Relaxed structures: MgZn2O3

In MgZn2O3, a fraction x of the Mg atoms was replaced by Cd. Every composition used one cell of 12 atoms with 2 of these sites, and the atoms and the lattice relaxed.

MgZn2O3 (Fmmm), relaxed in r2SCAN (VASP):
{"group": "Fmmm", "cell": {"a": 4.255, "b": 4.257, "c": 12.74}, "sites": [["Mg", "4a", 0, 0, 0], ["O", "4b", 0, 0, 0.5], ["O", "8i", 0, 0, 0.1651], ["Zn", "8i", 0, 0, 0.333]]}

MgZn2O3 (started in Fmmm), relaxed in PBEsol (VASP) (doubtful: it relaxed to a cell whose proportions differ from the given one's by over 8%):
{"group": "I4/mmm", "cell": {"a": 3.012, "c": 12.739}, "sites": [["Mg", "2a", 0, 0, 0], ["O", "2b", 0, 0, 0.5], ["O", "4e", 0, 0, 0.1656], ["Zn", "4e", 0, 0, 0.3326]]}

MgZn2O3 (Fmmm), relaxed in LDA (SIESTA):
{"group": "Fmmm", "cell": {"a": 4.197, "b": 4.2, "c": 12.56}, "sites": [["Mg", "4a", 0, 0, 0], ["O", "4b", 0, 0, 0.5], ["O", "8i", 0, 0, 0.1661], ["Zn", "8i", 0, 0, 0.3321]]}

MgCdZn4O6 (Cmmm), relaxed in PBEsol (VASP) (doubtful: it relaxed to a cell whose proportions differ from the given one's by over 8%):
{"group": "Cmmm", "cell": {"a": 4.391, "b": 12.945, "c": 4.371}, "sites": [["Cd", "2a", 0, 0, 0], ["Mg", "2c", 0, 0.5, 0.5], ["O", "2b", 0, 0.5, 0], ["O", "2d", 0, 0, 0.5], ["O", "4i", 0, 0.1774, 0], ["O", "4j", 0, 0.3368, 0.5], ["Zn", "4i", 0, 0.3336, 0], ["Zn", "4j", 0, 0.1715, 0.5]]}

MgCdZn4O6 (Cmmm), relaxed in LDA (SIESTA):
{"group": "Cmmm", "cell": {"a": 4.313, "b": 12.771, "c": 4.304}, "sites": [["Cd", "2a", 0, 0, 0], ["Mg", "2c", 0, 0.5, 0.5], ["O", "2b", 0, 0.5, 0], ["O", "2d", 0, 0, 0.5], ["O", "4i", 0, 0.1774, 0], ["O", "4j", 0, 0.3362, 0.5], ["Zn", "4i", 0, 0.3338, 0], ["Zn", "4j", 0, 0.1715, 0.5]]}

CdZn2O3 (Fmmm), relaxed in r2SCAN (VASP):
{"group": "Fmmm", "cell": {"a": 4.492, "b": 4.494, "c": 13.172}, "sites": [["Cd", "4a", 0, 0, 0], ["O", "4b", 0, 0, 0.5], ["O", "8i", 0, 0, 0.1749], ["Zn", "8i", 0, 0, 0.3293]]}

CdZn2O3 (started in Fmmm), relaxed in PBEsol (VASP) (doubtful: it relaxed to a cell whose proportions differ from the given one's by over 8%):
{"group": "I4/mmm", "cell": {"a": 3.169, "c": 13.16}, "sites": [["Cd", "2a", 0, 0, 0], ["O", "2b", 0, 0, 0.5], ["O", "4e", 0, 0, 0.1748], ["Zn", "4e", 0, 0, 0.3295]]}

CdZn2O3 (Fmmm), relaxed in LDA (SIESTA):
{"group": "Fmmm", "cell": {"a": 4.4, "b": 4.402, "c": 12.961}, "sites": [["Cd", "4a", 0, 0, 0], ["O", "4b", 0, 0, 0.5], ["O", "8i", 0, 0, 0.1747], ["Zn", "8i", 0, 0, 0.3302]]}
